Relaxed structures: Rb2AgNbS4

The outermost plane of S on both faces of a (010) film of Rb2AgNbS4 was replaced by O, Se or Te. The film has 32 atoms in its cell. They relaxed, at the in-plane lattice that an earlier step gave it.

A (010) film of Rb2AgNbS4, about 14 Å thick, relaxed in PBEsol:
32
Lattice="12.0446 0 0 -1.4138 5.662 0 0 0 25.8473" pbc="T T F"
S 6.957 1.945 6.792
S 3.674 3.717 6.792
Ag 6.022 0 8.025
Rb 1.57 1.641 8.023
Rb 9.06 4.021 8.023
Nb 5.315 2.831 8.089
S 4.38 1.256 9.493
S 6.251 4.406 9.493
S 10.379 1.27 9.635
S 0.252 4.392 9.635
Ag 0 0 11.049
Nb -0.707 2.831 11.012
Rb 7.268 1.68 11.26
Rb 3.363 3.982 11.26
S 0.894 1.919 12.365
S 9.737 3.743 12.365
S 4.422 0.912 13.483
S 6.209 4.75 13.483
Rb 10.092 1.151 14.587
Rb 0.539 4.511 14.587
Nb 6.022 0 14.835
Ag 5.315 2.831 14.799
S 6.982 1.561 16.212
S 3.649 4.101 16.212
S 0.935 1.575 16.354
S 9.696 4.087 16.354
Nb 0 0 17.758
Rb 3.745 1.19 17.825
Ag -0.707 2.831 17.823
Rb 6.886 4.472 17.825
S 10.403 0.886 19.055
S 0.227 4.776 19.055

A (010) film of Rb2AgNbS4, about 14 Å thick, relaxed in r2SCAN:
32
Lattice="12.0446 0 0 -1.4138 5.662 0 0 0 25.8473" pbc="T T F"
S 6.971 1.975 6.617
S 3.66 3.687 6.617
Ag 6.022 0 7.834
Rb 1.529 1.618 7.883
Nb 5.315 2.831 7.925
Rb 9.101 4.044 7.883
S 4.38 1.266 9.349
S 6.251 4.396 9.349
S 10.369 1.288 9.593
S 0.261 4.374 9.593
Ag 0 0 11.026
Nb -0.707 2.831 10.991
Rb 7.248 1.682 11.204
Rb 3.383 3.98 11.204
S 0.897 1.936 12.359
S 9.734 3.726 12.359
S 4.419 0.895 13.488
S 6.212 4.767 13.488
Rb 10.112 1.149 14.644
Rb 0.519 4.513 14.644
Ag 5.315 2.831 14.821
Nb 6.022 0 14.856
S 6.991 1.543 16.254
S 3.64 4.119 16.254
S 0.935 1.565 16.499
S 9.696 4.097 16.499
Nb 0 0 17.922
Rb 3.786 1.213 17.964
Ag -0.707 2.831 18.013
Rb 6.845 4.449 17.964
S 10.389 0.856 19.231
S 0.242 4.806 19.231

A (010) film of Rb2AgNbS4, about 14 Å thick, with O for the outermost S, relaxed in PBEsol:
32
Lattice="12.0446 0 0 -1.4138 5.662 0 0 0 25.2627" pbc="T T F"
O 6.662 2.15 6.97
O 3.968 3.512 6.97
Rb 1.772 1.893 7.615
Rb 8.859 3.769 7.615
Nb 5.315 2.831 7.957
Ag 6.022 0 8.111
S 10.385 1.258 9.149
S 0.246 4.404 9.149
S 4.333 1.231 9.387
S 6.298 4.431 9.387
Nb -0.707 2.831 10.516
Ag 0 0 10.551
Rb 7.216 1.691 11.168
Rb 3.415 3.971 11.168
S 0.885 1.915 11.885
S 9.746 3.747 11.885
S 4.43 0.916 13.378
S 6.2 4.746 13.378
Rb 10.144 1.14 14.095
Rb 0.486 4.522 14.095
Nb 6.022 0 14.746
Ag 5.315 2.831 14.711
S 0.983 1.6 15.876
S 9.648 4.062 15.876
S 6.975 1.573 16.113
S 3.656 4.089 16.113
Ag -0.707 2.831 17.152
Nb 0 0 17.305
Rb 3.543 0.938 17.648
Rb 7.087 4.724 17.648
O 10.698 0.681 18.293
O -0.067 4.981 18.293

A (010) film of Rb2AgNbS4, about 14 Å thick, with O for the outermost S, relaxed in r2SCAN:
32
Lattice="12.0446 0 0 -1.4138 5.662 0 0 0 25.2627" pbc="T T F"
O 6.657 2.148 6.838
O 3.973 3.514 6.838
Rb 1.744 1.868 7.474
Rb 8.887 3.794 7.474
Nb 5.315 2.831 7.832
Ag 6.022 0 7.906
S 10.378 1.276 9.086
S 0.253 4.385 9.086
S 4.331 1.239 9.271
S 6.3 4.423 9.271
Ag 0 0 10.51
Nb -0.707 2.831 10.478
Rb 7.217 1.67 11.103
Rb 3.414 3.992 11.103
S 0.886 1.929 11.861
S 9.745 3.733 11.861
S 4.43 0.902 13.401
S 6.201 4.76 13.401
Rb 10.144 1.161 14.159
Rb 0.487 4.501 14.159
Nb 6.022 0 14.785
Ag 5.315 2.831 14.753
S 0.985 1.592 15.991
S 9.646 4.07 15.991
S 6.982 1.554 16.177
S 3.649 4.107 16.177
Nb 0 0 17.431
Ag -0.707 2.831 17.356
Rb 3.572 0.963 17.789
Rb 7.059 4.699 17.789
O 10.703 0.683 18.425
O -0.072 4.979 18.425

A (010) film of Rb2AgNbS4, about 14 Å thick, with Se for the outermost S, relaxed in PBEsol:
32
Lattice="12.0446 0 0 -1.4138 5.662 0 0 0 25.2627" pbc="T T F"
Se 7.046 1.931 6.324
Se 3.585 3.731 6.324
Ag 6.022 0 7.706
Nb 5.315 2.831 7.727
Rb 1.525 1.595 7.763
Rb 9.106 4.067 7.763
S 4.392 1.263 9.139
S 6.239 4.399 9.139
S 10.377 1.272 9.399
S 0.254 4.39 9.399
Ag 0 0 10.815
Nb -0.707 2.831 10.776
Rb 7.265 1.692 10.93
Rb 3.366 3.97 10.93
S 0.897 1.921 12.126
S 9.734 3.741 12.126
S 4.419 0.91 13.137
S 6.212 4.752 13.137
Rb 10.095 1.139 14.333
Rb 0.535 4.523 14.333
Ag 5.315 2.831 14.448
Nb 6.022 0 14.486
S 6.983 1.559 15.863
S 3.648 4.103 15.863
S 0.923 1.568 16.123
S 9.708 4.094 16.123
Nb 0 0 17.536
Rb 3.791 1.236 17.5
Rb 6.84 4.426 17.5
Ag -0.707 2.831 17.557
Se 10.314 0.9 18.939
Se 0.317 4.762 18.939

A (010) film of Rb2AgNbS4, about 14 Å thick, with Se for the outermost S, relaxed in r2SCAN:
32
Lattice="12.0446 0 0 -1.4138 5.662 0 0 0 25.2627" pbc="T T F"
Se 7.063 1.957 6.151
Se 3.568 3.705 6.151
Ag 6.022 0 7.52
Rb 1.487 1.569 7.619
Nb 5.315 2.831 7.564
Rb 9.143 4.093 7.619
S 4.391 1.275 8.997
S 6.24 4.387 8.997
S 10.367 1.29 9.355
S 0.264 4.372 9.355
Ag 0 0 10.789
Nb -0.707 2.831 10.752
Rb 7.244 1.696 10.877
Rb 3.387 3.966 10.877
S 0.899 1.938 12.118
S 9.732 3.724 12.118
S 4.416 0.893 13.145
S 6.215 4.769 13.145
Rb 10.116 1.135 14.386
Rb 0.514 4.527 14.386
Nb 6.022 0 14.51
Ag 5.315 2.831 14.474
S 6.993 1.541 15.908
S 3.638 4.121 15.908
S 0.925 1.556 16.266
S 9.706 4.106 16.266
Rb 3.828 1.262 17.644
Rb 6.803 4.4 17.644
Nb 0 0 17.698
Ag -0.707 2.831 17.742
Se 10.297 0.874 19.111
Se 0.334 4.788 19.111

A (010) film of Rb2AgNbS4, about 14 Å thick, with Te for the outermost S, relaxed in PBEsol:
32
Lattice="12.0446 0 0 -1.4138 5.662 0 0 0 25.2627" pbc="T T F"
Te 7.186 1.904 6.041
Te 3.445 3.757 6.041
Ag 6.022 0 7.596
Nb 5.315 2.831 7.627
Rb 1.456 1.536 7.818
Rb 9.175 4.126 7.818
S 4.415 1.263 9.039
S 6.216 4.399 9.039
S 10.376 1.274 9.489
S 0.255 4.388 9.489
Ag 0 0 10.908
Rb 7.256 1.713 10.871
Nb -0.707 2.831 10.867
Rb 3.375 3.949 10.871
S 0.901 1.923 12.212
S 9.73 3.739 12.212
S 4.415 0.908 13.05
S 6.216 4.754 13.05
Nb 6.022 0 14.396
Rb 10.104 1.118 14.391
Ag 5.315 2.831 14.355
Rb 0.527 4.544 14.391
S 6.984 1.557 15.774
S 3.647 4.105 15.774
S 0.901 1.568 16.223
S 9.73 4.094 16.223
Rb 3.859 1.295 17.445
Rb 6.772 4.367 17.445
Nb 0 0 17.636
Ag -0.707 2.831 17.667
Te 10.174 0.926 19.222
Te 0.457 4.735 19.222

A (010) film of Rb2AgNbS4, about 14 Å thick, with Te for the outermost S, relaxed in r2SCAN:
32
Lattice="12.0446 0 0 -1.4138 5.662 0 0 0 25.2627" pbc="T T F"
Te 7.213 1.933 5.854
Te 3.418 3.729 5.854
Ag 6.022 0 7.389
Nb 5.315 2.831 7.451
Rb 1.42 1.507 7.68
Rb 9.211 4.155 7.68
S 4.416 1.273 8.885
S 6.215 4.389 8.885
S 10.366 1.29 9.453
S 0.265 4.372 9.453
Rb 7.23 1.725 10.815
Nb -0.707 2.831 10.85
Rb 3.4 3.937 10.815
Ag 0 0 10.892
S 0.904 1.942 12.212
S 9.727 3.72 12.212
S 4.412 0.889 13.051
S 6.219 4.773 13.051
Nb 6.022 0 14.413
Rb 10.13 1.106 14.448
Ag 5.315 2.831 14.37
Rb 0.501 4.556 14.448
S 6.994 1.541 15.809
S 3.637 4.121 15.809
S 0.899 1.558 16.378
S 9.732 4.104 16.378
Rb 3.896 1.324 17.583
Rb 6.735 4.338 17.583
Nb 0 0 17.812
Ag -0.707 2.831 17.873
Te 10.147 0.898 19.409
Te 0.484 4.764 19.409
